Y2Sc2InN5 (I4/mmm)

Y2Sc2InN5 was modelled from Y2Sc2AlN5 (I4/mmm; itself made from ScN by substitution) by replacing Al by In.

VASP relaxed the cell in PBE, with PBE PAW potentials (N, Sc_sv, Y_sv, In_d), a 520 eV cutoff, Gaussian smearing of 0.1 eV. A copy was also relaxed with the machine-learned potential PET-OMAD-S.

Computing times, on virtual CPUs of a shared server
Method | k-points | One run
PBE (VASP) | 9×9×9 | 4.8 min on 2 CPUs
PET-OMAD-S | n/a | under 1 s on 1 CPU
One run is the wall time to compute the 10-atom cell from scratch, at fixed geometry with those k-points, plus any analysis of its bands, orbitals and charges, which differs between methods.

In PBE, the conduction edge lies off the points of symmetry and was only roughly located, which at times puts the electron mass 10% or more off.

Property | PBE | PET-OMAD-S
Band gap (eV) | 0.32 | n/a
Formation energy (eV/atom) | −1.331 | −1.494
Volume per atom (Å³) | 13.22 | 12.78
Bulk modulus (GPa) | n/a | 175
Harmonic-mean electron mass (m_e) | 0.213 | n/a
Harmonic-mean hole mass (m_e) | 0.39 | n/a

In PBE the gap is nearly direct; the valence edge is mainly N p; the conduction edge is mainly Y d and Sc d.

At 0 K, PET-OMAD-S finds no imaginary vibration in a supercell of 40 atoms.

The crystal is tetragonal (I4/mmm). Its primitive cell in extended XYZ format, in Å:
10
Lattice="0 -3.3602 0 -3.3602 0 0 1.6801 -1.6801 -11.7131" pbc="T T T"
N 0 -3.36 -7.145
N -1.68 -1.68 -4.568
N 0 -3.36 -2.278
N -1.68 -1.68 0
N -1.68 -1.68 -9.435
In 0 0 0
Sc 0 -3.36 -9.475
Sc -1.68 -1.68 -2.238
Y -1.68 -1.68 -7.116
Y 0 -3.36 -4.597

Y has 6 N at 2.32 to 2.55 Å; Sc has 6 N at 2.24 to 2.38 Å; In has 6 N at 2.28 to 2.38 Å.